Ca2LaTaO6 (I4/m)

Ca2LaTaO6 was built from Ca2BiTaO6 (I4/m; itself made from SrTiO3 by substitution) by replacing Bi by La.

Structure relaxed by PBEsol in the program VASP. Also run on that structure: r2SCAN (VASP). Relaxed separately: the machine-learned potential MACE-MPA-0.

Computing times, on virtual CPUs of a shared server
Method | k-points | One run
PBEsol (VASP) | 7×7×7 | 3.8 min on 2 CPUs
r2SCAN (VASP) | 7×7×7 | 9.4 min on 2 CPUs
MACE-MPA-0 | n/a | under 1 s on 1 CPU
One run is the wall time to compute the 10-atom cell from scratch, at fixed geometry with those k-points, plus any analysis of its bands, orbitals and charges, which differs between methods.

A machine-learned potential finds that this structure, once disturbed, distorts and gains at least 116 meV per atom.

The crystal is tetragonal (I4/m). Its primitive cell in JSON:
{"lattice_angstrom": [[-2.9052, 2.9052, 4.2382], [2.9052, -2.9052, 4.2382], [2.9052, 2.9052, -4.2382]], "species": ["O", "O", "O", "O", "O", "O", "Ca", "Ca", "Ta", "La"], "fractional": [[0.8627, 0.3148, 0.1775], [0.3148, 0.1373, 0.4521], [0.6852, 0.8627, 0.5479], [0.1373, 0.6852, 0.8225], [0.7674, 0.7674, 0.0], [0.2326, 0.2326, 0.0], [0.75, 0.25, 0.5], [0.25, 0.75, 0.5], [0.0, 0.0, 0.0], [0.5, 0.5, 0.0]]}

Ca has 8 O at 2.51 to 2.91 Å; La has 6 O at 2.27 to 2.37 Å; Ta has 6 O at 1.97 to 2.00 Å.

Method | Band gap (eV) | Formation energy (eV/atom) | Volume per atom (Å³)
PBEsol | 3.44 | −3.082 | 14.31
MACE-MPA-0 | n/a | −3.163 | 14.85
r2SCAN | 4.01 | n/a | n/a

In PBEsol the gap is indirect; the valence edge is mainly O p; the conduction edge is mainly Ca s, O s and Ca d.

At 0 K, MACE-MPA-0 finds it unstable, with imaginary vibration at the zone centre (down to 192i cm⁻¹).